Triclinic Ta2TiSnS8 from first principles

This crystal was built from NbSnS4 (C2/m; itself made from SnS2 by substitution) by replacing 50% of the Sn by Ti in an ordered pattern, then replacing Nb by Ta.

Method
The geometry is from r2SCAN+D3(BJ) (our DFT code, 500 eV cutoff) under symmetry constraints. Values from the hybrid HSE06+D3(BJ) (our DFT code) follow a separate relaxation.

Computing times, on virtual CPUs of a shared AMD EPYC server
Method | k-points | One run
r2SCAN+D3(BJ) (our DFT code) | 5×5×5 | 99 s on 1 CPU
r2SCAN+rVV10 (VASP) | 5×5×5 | not given
HSE06+D3(BJ) (our DFT code) | 5×5×5 | 2.1 min on 4 CPUs
One run is the wall time to compute the 12-atom cell from scratch, at fixed geometry with those k-points, plus any analysis of its bands, orbitals and charges, which differs between methods.

The formation energy's elemental references include the S8 molecule. HSE06+D3(BJ) (our DFT code): In tests on layered crystals, this functional made a layer's own lattice about 1% too small, and put the layers about 3% too close. HSE06+D3(BJ) tends to make a metal's bands too wide and its moments too large, so a GGA is often nearer to measurement. The density of states is a broadened average over interpolated bands, and can be 20% or more from the value at the Fermi level itself. The k-mesh alone can make changes of about 3% in the density of states, so its trend here is hardly resolved.

Properties
Formation energy (eV/atom): r2SCAN+D3(BJ) gives −1.129, HSE06+D3(BJ) gives −1.099
Volume per atom (Å³): r2SCAN+D3(BJ) gives 20.83, HSE06+D3(BJ) gives 19.47
Density of states within 0.4 eV of E_F (states/eV per atom): r2SCAN+D3(BJ) gives 0.41, HSE06+D3(BJ) gives 0.34

It has no band gap in r2SCAN+D3(BJ), and the states at the Fermi level are mainly Ta d and Ti d. It has none in HSE06+D3(BJ) either.

Stability
At 0 K, r2SCAN+D3(BJ) finds no imaginary vibration at the zone centre, though rVV10 in our DFT code finds it unstable, with imaginary vibration at the zone centre (down to 28i cm⁻¹).

Structure
data_Ta2TiSnS8
_symmetry_space_group_name_H-M 'P-1'
_symmetry_Int_Tables_number 2
_cell_length_a 6.758
_cell_length_b 6.777
_cell_length_c 7.033
_cell_angle_alpha 105.07
_cell_angle_beta 105.05
_cell_angle_gamma 116.71
loop_
_atom_site_label
_atom_site_fract_x
_atom_site_fract_y
_atom_site_fract_z
S1 0.0535 0.2981 0.3257
S2 0.0535 0.298 0.8503
S3 0.4716 0.2218 0.6732
S4 0.4567 0.2094 0.1664
Ta1 0.5 0.5 0
Ta2 0.5 0.5 0.5
Ti1 0 0 0
Sn1 0 0 0.5